Relaxed structures: TiGa3

Films of TiGa3 with (100) faces were cut to different thicknesses. Each has the bulk's composition, and bare surfaces. The in-plane lattice was held at the bulk's, and all atoms relaxed.

The (100) surface of TiGa3 (I4/mmm), 3.8 Å film, relaxed in PBE (GPAW):
8
Lattice="8.8291 0 0 0 3.8076 0 0 0 14.9009" pbc="T T F"
Ga 0 1.904 6.38
Ga 2.368 0 6.525
Ga 6.461 0 6.525
Ti 4.415 1.904 6.729
Ti 0 0 8.172
Ga 2.047 1.904 8.376
Ga 6.783 1.904 8.376
Ga 4.415 0 8.521

The (100) surface of TiGa3 (I4/mmm), 5.7 Å film, relaxed in PBE (GPAW):
12
Lattice="8.8291 0 0 0 3.8076 0 0 0 16.8018" pbc="T T F"
Ga 2.33 0 6.41
Ga 6.499 0 6.41
Ga 0 1.904 6.499
Ti 4.415 1.904 6.546
Ti 0 0 8.401
Ga 4.415 0 8.401
Ga 2.182 1.904 8.401
Ga 6.647 1.904 8.401
Ga 0 1.904 10.303
Ti 4.415 1.904 10.256
Ga 2.33 0 10.392
Ga 6.499 0 10.392
